Tetragonal SrCaBi from first principles

The starting structure is that of Sr2Bi (I4/mmm), with half of the Sr replaced by Ca in one ordered arrangement.

Structure relaxed by PBEsol in the program VASP. Relaxed separately: the machine-learned potential SevenNet-0.

Computing times, on virtual CPUs of a shared server
Method | k-points | One run
PBEsol (VASP) | 7×7×7 | not given
r2SCAN (GPAW) | 7×7×7 | 20 min on 8 CPUs
SevenNet-0 | n/a | under 1 s on 1 CPU
One run is the wall time to compute the 6-atom cell from scratch, at fixed geometry with those k-points, plus any analysis of its bands, orbitals and charges, which differs between methods.

Formation energy (eV/atom): PBEsol gives −0.728, SevenNet-0 gives −0.723
Volume per atom (Å³): PBEsol gives 34.89, SevenNet-0 gives 37.06
Bulk modulus (GPa): SevenNet-0 gives 24
Shear modulus (GPa): SevenNet-0 gives 10
Debye temperature from elasticity (K): SevenNet-0 gives 138
Highest TO phonon at Γ (cm⁻¹): SevenNet-0 gives 149

It has no band gap in PBEsol. Local-orbital PBE in the program CP2K disagrees on the Debye temperature from elasticity, giving 191 K.

At 0 K, local-orbital PBE in the program CP2K finds no imaginary vibration at the zone centre, though SevenNet-0 finds it unstable, with imaginary vibration in a supercell of 24 atoms (down to 46i cm⁻¹).

Tetragonal, I4/mmm (No. 139), with a = 4.918 Å, c = 17.315 Å
Ca 4e (0, 0, 0.3220)
Sr 4c (0, 1/2, 0)
Bi 4e (0, 0, 0.1397)